Relaxed structures: HfO2

In HfO2, every Hf atom was replaced by Ti, Zr or Sn. Each began in the structure of HfO2, and the atoms and the lattice relaxed within its symmetry.

TiO2 (P42/nmc), unstable to distortion according to a learned potential, relaxed in r2SCAN:
{"group": "P4_2/nmc", "origin": 2, "cell": {"a": 3.367, "c": 5.205}, "sites": [["O", "4d", 0.25, 0.25, 0.4126], ["Ti", "2b", 0.25, 0.75, 0.75]]}

TiO2 (P42/nmc), held on the lattice of HfO2, relaxed in r2SCAN:
{"group": "P4_2/nmc", "origin": 2, "cell": {"a": 3.577, "c": 5.203}, "sites": [["O", "4d", 0.25, 0.25, 0.3978], ["Ti", "2b", 0.25, 0.75, 0.75]]}
